Relaxed structures: HfN

In HfN, every Hf atom was replaced by Sc, Ti or Zr. Each began in the structure of HfN, and the atoms and the lattice relaxed within its symmetry.

ScN (Fm-3m), held on the lattice of HfN, relaxed in PBEsol (GPAW):
{"group": "Fm-3m", "cell": {"a": 4.507}, "sites": [["N", "4b", 0, 0, 0.5], ["Sc", "4a", 0, 0, 0]]}
